Relaxed structures: Ba3MgNb2O9

A uniaxial stress strained Ba3MgNb2O9 along [0001]. Positive strain is tensile. The atoms and the rest of the lattice relaxed, so that the only stress is the imposed one.

Ba3MgNb2O9 (P-3m1), -1.2% uniaxial strain along [0001], relaxed in r2SCAN (VASP):
{"group": "P-3m1", "cell": {"a": 5.797, "c": 7.01}, "sites": [["Ba", "1a", 0, 0, 0], ["Ba", "2d", "1/3", "2/3", 0.6673], ["Mg", "1b", 0, 0, 0.5], ["Nb", "2d", "1/3", "2/3", 0.1795], ["O", "3e", 0, 0.5, 0], ["O", "6i", 0.1717, 0.3434, 0.3267]]}

Ba3MgNb2O9 (P-3m1), -1.2% uniaxial strain along [0001], relaxed in PBEsol (GPAW):
{"group": "P-3m1", "cell": {"a": 5.772, "c": 6.98}, "sites": [["Ba", "1a", 0, 0, 0], ["Ba", "2d", "1/3", "2/3", 0.6676], ["Mg", "1b", 0, 0, 0.5], ["Nb", "2d", "1/3", "2/3", 0.1791], ["O", "3e", 0, 0.5, 0], ["O", "6i", 0.1718, 0.3436, 0.3262]]}

Ba3MgNb2O9 (P-3m1), -2.4% uniaxial strain along [0001], relaxed in r2SCAN (VASP):
{"group": "P-3m1", "cell": {"a": 5.813, "c": 6.925}, "sites": [["Ba", "1a", 0, 0, 0], ["Ba", "2d", "1/3", "2/3", 0.6679], ["Mg", "1b", 0, 0, 0.5], ["Nb", "2d", "1/3", "2/3", 0.1799], ["O", "3e", 0, 0.5, 0], ["O", "6i", 0.1718, 0.3435, 0.3275]]}

Ba3MgNb2O9 (P-3m1), -2.4% uniaxial strain along [0001], relaxed in PBEsol (GPAW):
{"group": "P-3m1", "cell": {"a": 5.788, "c": 6.895}, "sites": [["Ba", "1a", 0, 0, 0], ["Ba", "2d", "1/3", "2/3", 0.6682], ["Mg", "1b", 0, 0, 0.5], ["Nb", "2d", "1/3", "2/3", 0.1795], ["O", "3e", 0, 0.5, 0], ["O", "6i", 0.1719, 0.3438, 0.3271]]}

Ba3MgNb2O9 (P-3m1), -3.6% uniaxial strain along [0001], relaxed in r2SCAN (VASP):
{"group": "P-3m1", "cell": {"a": 5.829, "c": 6.84}, "sites": [["Ba", "1a", 0, 0, 0], ["Ba", "2d", "1/3", "2/3", 0.6685], ["Mg", "1b", 0, 0, 0.5], ["Nb", "2d", "1/3", "2/3", 0.1803], ["O", "3e", 0, 0.5, 0], ["O", "6i", 0.1718, 0.3437, 0.3283]]}

Ba3MgNb2O9 (P-3m1), -3.6% uniaxial strain along [0001], relaxed in PBEsol (GPAW):
{"group": "P-3m1", "cell": {"a": 5.805, "c": 6.81}, "sites": [["Ba", "1a", 0, 0, 0], ["Ba", "2d", "1/3", "2/3", 0.6688], ["Mg", "1b", 0, 0, 0.5], ["Nb", "2d", "1/3", "2/3", 0.1799], ["O", "3e", 0, 0.5, 0], ["O", "6i", 0.172, 0.344, 0.3279]]}

Ba3MgNb2O9 (P-3m1), -3.6% uniaxial strain along [0001], other dimensions held, relaxed in r2SCAN (VASP):
{"group": "P-3m1", "cell": {"a": 5.782, "c": 6.84}, "sites": [["Ba", "1a", 0, 0, 0], ["Ba", "2d", "1/3", "2/3", 0.6678], ["Mg", "1b", 0, 0, 0.5], ["Nb", "2d", "1/3", "2/3", 0.1803], ["O", "3e", 0, 0.5, 0], ["O", "6i", 0.1711, 0.3422, 0.3285]]}

Ba3MgNb2O9 (P-3m1), -3.6% uniaxial strain along [0001], other dimensions held, relaxed in PBEsol (GPAW):
{"group": "P-3m1", "cell": {"a": 5.756, "c": 6.81}, "sites": [["Ba", "1a", 0, 0, 0], ["Ba", "2d", "1/3", "2/3", 0.6681], ["Mg", "1b", 0, 0, 0.5], ["Nb", "2d", "1/3", "2/3", 0.1799], ["O", "3e", 0, 0.5, 0], ["O", "6i", 0.1713, 0.3425, 0.3282]]}
